CeIrAl4Ga2 (P4/mmm)

CeIrAl4Ga2 was modelled from CeIrAl4Si2 (P4/mmm) by replacing Si by Ga.

The geometry is from PBEsol (VASP, 500 eV cutoff) under symmetry constraints. Single-point runs followed with the hybrid HSE06 (our DFT code) and PBEsol+SOC (VASP). Values from the machine-learned potential PET-OMat-S follow a separate relaxation.

Computing times, on virtual CPUs of a shared AMD EPYC server
Method | k-points | One run
PBEsol (VASP) | 9×9×5 | not given
PBEsol+SOC (VASP) | 9×9×5 | not given
r2SCAN (our DFT code) | 9×9×5 | 44 s on 1 CPU
mBEEF (VASP) | 9×9×5 | not given
HSE06 (our DFT code) | 7×7×4 | 3.9 min on 4 CPUs
HSE12s (our DFT code) | 7×7×4 | 5.7 min on 4 CPUs
PET-OMat-S | n/a | under 1 s on 1 CPU
One run is the wall time to compute the 8-atom cell from scratch, at fixed geometry with those k-points, plus any analysis of its bands, orbitals and charges, which differs between methods.

HSE06 tends to make a metal's bands too wide and its moments too large, so a GGA is often nearer to measurement. The density of states is a broadened average over interpolated bands, and can be 20% or more from the value at the Fermi level itself. A review of the runs doubts the density of states and formation energy from r2SCAN (our DFT code), mBEEF (VASP), HSE06 (our DFT code) and HSE12s (our DFT code), as a missing or small moment may come from starting with too little spin, or none. A review of the runs doubts the density of states, as the average over energy may be far from the value at the Fermi level itself, and can even change the other way.

Property | Method and value
Formation energy (eV/atom) | PBEsol gives −0.621, PET-OMat-S gives −0.620
Volume per atom (Å³) | PBEsol gives 18.03, PET-OMat-S gives 18.74
Bulk modulus (GPa) | PET-OMat-S gives 89
Density of states at E_F (states/eV per atom) | PBEsol gives 0.89, HSE06 gives 0.33, PBEsol+SOC gives 1.04
Shear modulus (GPa) | PET-OMat-S gives 53
Debye temperature from elasticity (K) | PET-OMat-S gives 357
Highest phonon at Γ (cm⁻¹) | PET-OMat-S gives 338

It has no band gap in PBEsol, and the states at the Fermi level are mainly Ce f. It has none in HSE06 or HSE12s either.

At 0 K, PBEsol in our DFT code finds no imaginary vibration at the zone centre.

The crystal is tetragonal, P4/mmm (No. 123), with a = 4.201 Å, c = 8.174 Å. Its sites are Al 4i (0, 1/2, 0.332); Ga 2h (1/2, 1/2, 0.144); Ce 1a (0, 0, 0); Ir 1b (0, 0, 1/2).